Relaxed structures: Ta8Ir

Films of Ta8Ir with (110) faces were cut to different thicknesses. Each has the bulk's composition, and bare surfaces. The in-plane lattice was held at the bulk's, and all atoms relaxed.

Ta8Ir (I4/mmm), relaxed in r2SCAN:
{"group": "I4/mmm", "cell": {"a": 9.727, "c": 3.321}, "sites": [["Ir", "2a", 0, 0, 0], ["Ta", "8h", 0.1645, 0.1645, 0.5], ["Ta", "8i", 0, 0.3324, 0]]}

Ta8Ir (I4/mmm), relaxed in PBEsol:
{"group": "I4/mmm", "cell": {"a": 9.661, "c": 3.303}, "sites": [["Ir", "2a", 0, 0, 0], ["Ta", "8h", 0.1646, 0.1646, 0.5], ["Ta", "8i", 0, 0.332, 0]]}

The (110) surface of Ta8Ir (I4/mmm), 6.8 Å film, relaxed in r2SCAN:
9
Lattice="7.0756 -0.0001 0 -0.7794 3.2284 0 0 0 17.5381" pbc="T T F"
Ta 4.448 1.074 6.523
Ta 1.848 2.154 6.523
Ta 0 0 6.573
Ta 2.193 0.529 8.769
Ir -0.39 1.614 8.769
Ta 4.103 2.699 8.769
Ta 0 0 10.965
Ta 4.448 1.074 11.015
Ta 1.848 2.154 11.015

The (110) surface of Ta8Ir (I4/mmm), 6.8 Å film, relaxed in PBEsol:
9
Lattice="7.0282 -0.0023 0 -0.7753 3.2111 0 0 0 17.5381" pbc="T T F"
Ta 4.42 1.067 6.542
Ta 1.833 2.142 6.542
Ta 0 0 6.582
Ta 2.173 0.525 8.769
Ir -0.388 1.606 8.769
Ta 4.08 2.684 8.769
Ta 0 0 10.956
Ta 4.42 1.067 10.996
Ta 1.833 2.142 10.996

The (110) surface of Ta8Ir (I4/mmm), 13.7 Å film, relaxed in r2SCAN:
18
Lattice="7.0756 -0.0001 0 -0.7794 3.2284 0 0 0 24.3731" pbc="T T F"
Ta 4.442 1.072 6.515
Ta 1.855 2.156 6.515
Ta 0 0 6.594
Ta 2.197 0.53 8.749
Ir -0.39 1.614 8.726
Ta 4.099 2.698 8.749
Ta 0 0 11.031
Ta 4.474 1.08 11.037
Ta 1.822 2.148 11.037
Ta 2.212 0.534 13.336
Ta -0.39 1.614 13.342
Ta 4.085 2.694 13.336
Ir 0 0 15.647
Ta 4.489 1.084 15.624
Ta 1.808 2.145 15.624
Ta -0.39 1.614 17.779
Ta 2.244 0.542 17.858
Ta 4.052 2.687 17.858

The (110) surface of Ta8Ir (I4/mmm), 13.7 Å film, relaxed in PBEsol:
18
Lattice="7.0282 -0.0023 0 -0.7753 3.2111 0 0 0 24.3731" pbc="T T F"
Ta 0 0 6.614
Ta 4.42 1.067 6.554
Ta 1.833 2.142 6.554
Ta 2.181 0.527 8.771
Ir -0.388 1.606 8.753
Ta 4.072 2.682 8.771
Ta 0 0 11.035
Ta 4.446 1.073 11.04
Ta 1.807 2.135 11.04
Ta 2.195 0.53 13.333
Ta -0.388 1.606 13.338
Ta 4.058 2.679 13.333
Ir 0 0 15.62
Ta 4.46 1.077 15.602
Ta 1.793 2.132 15.602
Ta 2.221 0.536 17.819
Ta -0.388 1.606 17.759
Ta 4.032 2.673 17.819

The (110) surface of Ta8Ir (I4/mmm), 20.5 Å film, relaxed in r2SCAN:
27
Lattice="7.0756 -0.0001 0 -0.7794 3.2284 0 0 0 31.2081" pbc="T T F"
Ta 4.441 1.072 6.493
Ta 1.855 2.156 6.493
Ta 0 0 6.574
Ta 2.197 0.53 8.727
Ir -0.39 1.614 8.706
Ta 4.099 2.698 8.727
Ta 0 0 11.016
Ta 4.475 1.08 11.014
Ta 1.821 2.148 11.014
Ta 2.224 0.537 13.312
Ta -0.39 1.614 13.345
Ta 4.072 2.691 13.312
Ir 0 0 15.604
Ta 4.485 1.083 15.604
Ta 1.812 2.146 15.604
Ta 2.224 0.537 17.896
Ta -0.39 1.614 17.863
Ta 4.072 2.691 17.896
Ta 0 0 20.193
Ta 4.475 1.08 20.194
Ta 1.821 2.148 20.194
Ta 2.197 0.53 22.481
Ir -0.39 1.614 22.502
Ta 4.099 2.698 22.481
Ta 0 0 24.634
Ta 4.441 1.072 24.716
Ta 1.855 2.156 24.716

The (110) surface of Ta8Ir (I4/mmm), 20.5 Å film, relaxed in PBEsol:
27
Lattice="7.0282 -0.0023 0 -0.7753 3.2111 0 0 0 31.2081" pbc="T T F"
Ta 0 0 6.614
Ta 4.421 1.067 6.552
Ta 1.832 2.142 6.552
Ta 2.181 0.526 8.77
Ir -0.388 1.606 8.755
Ta 4.072 2.682 8.77
Ta 0 0 11.041
Ta 4.447 1.074 11.038
Ta 1.806 2.135 11.038
Ta 2.206 0.533 13.334
Ta 4.047 2.676 13.334
Ta -0.388 1.606 13.358
Ir 0 0 15.604
Ta 4.453 1.075 15.604
Ta 1.799 2.134 15.604
Ta -0.388 1.606 17.85
Ta 2.206 0.533 17.874
Ta 4.047 2.676 17.874
Ta 0 0 20.167
Ta 4.447 1.074 20.17
Ta 1.806 2.135 20.17
Ta 2.181 0.526 22.438
Ta 4.072 2.682 22.438
Ir -0.388 1.606 22.453
Ta 0 0 24.594
Ta 4.421 1.067 24.656
Ta 1.832 2.142 24.656
